Relaxed structures: Co

In pure Co, one Co atom in 27 was replaced by Zn, Pd or Pt. All runs used one cell of 27 atoms, in which the atoms and the lattice relaxed.

Zn substituting for Co in Co (Fm-3m), 1 in 27, spin-polarized, relaxed in PBEsol (VASP):
{"group": "Fm-3m", "cell": {"a": 10.415}, "sites": [["Co", "24e", 0, 0, 0.333], ["Co", "32f", 0.1668, 0.1668, 0.3332], ["Co", "48h", 0, 0.1695, 0.1695], ["Zn", "4a", 0, 0, 0]]}

Pd substituting for Co in Co (Fm-3m), 1 in 27, spin-polarized, relaxed in PBEsol (VASP):
{"group": "Fm-3m", "cell": {"a": 10.454}, "sites": [["Co", "24e", 0, 0, 0.3332], ["Co", "32f", 0.1667, 0.1667, 0.3333], ["Co", "48h", 0, 0.1699, 0.1699], ["Pd", "4a", 0, 0, 0]]}

Pt substituting for Co in Co (Fm-3m), 1 in 27, spin-polarized, relaxed in PBEsol (VASP):
{"group": "Fm-3m", "cell": {"a": 10.464}, "sites": [["Co", "24e", 0, 0, 0.3337], ["Co", "32f", 0.1667, 0.1667, 0.3333], ["Co", "48h", 0, 0.17, 0.17], ["Pt", "4a", 0, 0, 0]]}
